ZnMnSeTe (Pm)

ZnMnSeTe was derived from MgMnSeTe (R3m; itself made from MnSe by substitution) by replacing Mg by Zn.

We optimised the atoms and lattice with plane-wave PBEsol in VASP, keeping the symmetry. For comparison we relaxed it with the machine-learned potential MACE-MPA-0.

Computing times, on virtual CPUs of a shared server
Method | k-points | One run
PBEsol (VASP) | 6×10×6 | 3.3 min on 8 CPUs
HSE06 (VASP) | 3×5×3 | 18 min on 16 CPUs
MACE-MPA-0 | n/a | under 1 s on 1 CPU
One run is the wall time to compute the 8-atom cell from scratch, at fixed geometry with those k-points, plus any analysis of its bands, orbitals and charges, which differs between methods.

To within 0.02 Å, the relaxed crystal has the higher symmetry Cm. The relaxed crystal lies within 0.1 Å of the higher symmetry R3m. In a test of crystals so near a higher symmetry, about one in twenty had stopped over 1 meV per atom short of its minimum. The density of states is a broadened average over interpolated bands, and can be 20% or more from the value at the Fermi level itself. The formation energy's elemental references include antiferromagnetic fcc Mn. Bulk ZnMnSeTe was computed with one antiparallel order, which can lower its symmetry. At its relaxed geometry under PBEsol, the parallel order ends about 30 meV per magnetic atom higher, and no other order was tried.

Method | Formation energy (eV/atom) | Volume per atom (Å³) | Bulk modulus (GPa) | Density of states within 0.4 eV of E_F (states/eV per atom)
PBEsol | −0.184 | 20.42 | n/a | 0.44
MACE-MPA-0 | −0.289 | 21.95 | 58 | n/a

It has no band gap in PBEsol.

At 0 K, MACE-MPA-0 finds no imaginary vibration in a supercell of 64 atoms.

The crystal is monoclinic, Pm (No. 6), with a = 6.656 Å, b = 3.833 Å, c = 6.763 Å, β = 108.7°. Its sites are Zn 1b (0.994, 1/2, 0.481), 1a (0.494, 0, 0.480); Mn 1a (0.006, 0, 0.020), 1b (0.506, 1/2, 0.020); Se 1a (0.744, 0, 0.245), 1b (0.244, 1/2, 0.245); Te 1a (0.256, 0, 0.754), 1b (0.756, 1/2, 0.755).